Monoclinic TaMo3As2P2 from first principles

This crystal was built from TaMo3P4 (Pmm2; itself made from MoP by substitution) by making a 1 + 1 superlattice of P and As (010) planes ({0001} on the underlying hexagonal axes).

How was it computed?
Structure relaxed by PBE in the program VASP. Relaxed separately: the machine-learned potential SevenNet-0.

Computing times, on virtual CPUs of a shared server
Method | k-points | One run
PBE (VASP) | 12×7×6 | 3.7 min on 2 CPUs
r2SCAN (VASP) | 12×7×6 | 3.2 min on 6 CPUs
SevenNet-0 | n/a | under 1 s on 1 CPU
One run is the wall time to compute the 8-atom cell from scratch, at fixed geometry with those k-points, plus any analysis of its bands, orbitals and charges, which differs between methods.

The density of states is a broadened average over interpolated bands, and can be 20% or more from the value at the Fermi level itself. The formation energy's elemental references include orthorhombic P.

Where are the atoms?
The crystal is monoclinic (Pm). Its primitive cell in JSON:
{"lattice_angstrom": [[0.0, -3.3038, 0.0], [-5.7354, 0.0, 0.0011], [0.0013, 0.0, -6.6487]], "species": ["As", "As", "P", "P", "Mo", "Mo", "Mo", "Ta"], "fractional": [[0.0, 0.3361, 0.7483], [0.5, 0.8308, 0.7443], [0.0, 0.3364, 0.2522], [0.5, 0.83, 0.2542], [0.0, 0.003, 0.488], [0.5, 0.4991, 0.0137], [0.5, 0.4969, 0.4885], [0.0, 0.0009, 0.011]]}

What does the calculation predict?
Method | Formation energy (eV/atom) | Volume per atom (Å³) | Bulk modulus (GPa) | Density of states within 0.4 eV of E_F (states/eV per atom)
PBE | −0.507 | 15.75 | n/a | 0.47
SevenNet-0 | −0.552 | 15.86 | 192 | n/a

It has no band gap in PBE, and the states at the Fermi level are mainly Mo d.

What is known of its stability?
At 0 K, SevenNet-0 finds no imaginary vibration in a supercell of 16 atoms.